Relaxed structures: W3MoSi8

One point defect at a time was put into W3MoSi8: W vacancy (site 1 of 2); W vacancy (site 2 of 2). The perfect cell has 24 atoms. Its lattice was held, and the atoms relaxed.

A neutral W vacancy (site 1 of 2) in W3MoSi8 (P2/m), 24-atom cell, relaxed in PBEsol:
23
Lattice="-0.0119 4.5155 4.5259 -0.0119 4.5155 -4.5259 -7.8212 -4.5141 0" pbc="T T T"
Mo -3.915 0.01 -2.268
Si -2.594 2.301 -2.332
Si -1.346 4.474 -2.334
W -0.02 6.762 -2.264
Si -6.524 -0.002 -2.245
Si -5.221 2.261 -2.247
W -5.87 -3.386 0
Si -7.186 -1.12 0
Si -4.484 -1.104 0
W -5.872 1.129 0
Si -3.236 1.079 0
Si -0.667 1.147 0
Si -7.27 3.362 0
Si -4.566 3.384 0
W -1.967 3.39 0
Si -3.279 5.625 0
Si -0.697 5.694 0
Si -6.524 -0.002 2.245
Si -5.221 2.261 2.247
Mo -3.915 0.01 2.268
Si -2.594 2.301 2.332
Si -1.346 4.474 2.334
W -0.02 6.762 2.264
